Tetragonal TiWIr6 from first principles

This crystal was built from TaWIr6 (P4/mmm) by replacing Ta by Ti.

Method
Our DFT code relaxed the cell in r2SCAN, with our DFT code's soft PAW datasets, plane waves to 500 eV, Gaussian smearing of 0.1 eV. A copy was also relaxed with PBEsol (our DFT code).

Computing times, on virtual CPUs of a shared AMD EPYC server
Method | k-points | One run
r2SCAN (our DFT code) | 7×7×10 | 60 s on 1 CPU
PBEsol (our DFT code) | 7×7×10 | 36 s on 1 CPU
r2SCAN+rVV10 (VASP) | 7×7×10 | not given
mBEEF (VASP) | 7×7×10 | not given
HSE06 (our DFT code) | 6×6×8 | 54 s on 6 CPUs
One run is the wall time to compute the 8-atom cell from scratch, at fixed geometry with those k-points, plus any analysis of its bands, orbitals and charges, which differs between methods.

The resistivity is only the part that phonons cause in a perfect, ordered crystal, by the Boltzmann equation with harmonic phonons and no thermal expansion. In tests, half of 74 compounds measured 1.1 to 2 times r2SCAN's value, or 1.2 to 2.1 times PBEsol's, in part from their defects. A quarter measured more, carbides often several times as much, and a few about a third less than was computed. Spin-orbit coupling is left out, and can matter with Ir or W: in tests with Ta, W, Re, Ir and Pt, leaving it out put the resistivity 4 to 36% low. The mean over directions is the inverse of the mean conductivity, and is near a polycrystal's value.

Structure
The crystal is tetragonal (P4/mmm). Its primitive cell in extended XYZ format, in Å:
8
Lattice="5.4558 0 0 0 5.4558 0 0 0 3.8623" pbc="T T T"
Ti 0 0 0
W 2.728 2.728 0
Ir 0 2.728 0
Ir 2.728 0 0
Ir 1.374 1.374 1.931
Ir 4.082 4.082 1.931
Ir 4.082 1.374 1.931
Ir 1.374 4.082 1.931

Properties
Property | Method and value
Formation energy (eV/atom) | r2SCAN gives −0.603, PBEsol gives −0.568
Volume per atom (Å³) | r2SCAN gives 14.37, PBEsol gives 14.20
Resistivity from phonons at 300 K (mean over directions), in μΩ cm | r2SCAN gives 8.88, PBEsol gives 9.05
Bulk modulus (GPa) | PBEsol gives 355

It has no band gap in r2SCAN, and the states at the Fermi level are mainly Ir d. It has none in HSE06 either.

Stability
At 0 K, r2SCAN finds no imaginary vibration in a supercell of 96 atoms.